Relaxed structures: MoMnN

The Mo and Mn atoms of MoMnN were arranged in different patterns on the sites that they share. All patterns used one cell of 12 atoms with 8 of these sites, and the atoms and the lattice relaxed.

MoMnN (F222), spin-polarized, relaxed in PBE (VASP):
{"group": "F222", "cell": {"a": 5.885, "b": 5.887, "c": 7.698}, "sites": [["Mn", "8h", 0.25, 0.25, 0.5106], ["Mo", "8g", 0, 0, 0.2353], ["N", "4b", 0, 0, 0.5], ["N", "4c", 0.25, 0.25, 0.25]]}

MoMnN (Fdd2), spin-polarized, relaxed in PBE (VASP):
{"group": "Fdd2", "cell": {"a": 5.791, "b": 5.793, "c": 7.909}, "sites": [["Mn", "8a", 0, 0, 0.0141], ["Mo", "8a", 0, 0, 0.4832], ["N", "8a", 0, 0, 0.7527]]}

MoMnN (C2/c), spin-polarized, relaxed in PBE (VASP):
{"group": "C2/c", "cell": {"a": 5.654, "b": 8.362, "c": 3.824, "beta": 132.55}, "sites": [["Mn", "4e", 0, 0.4007, 0.75], ["Mo", "4e", 0, 0.1109, 0.25], ["N", "4e", 0, 0.3646, 0.25]]}
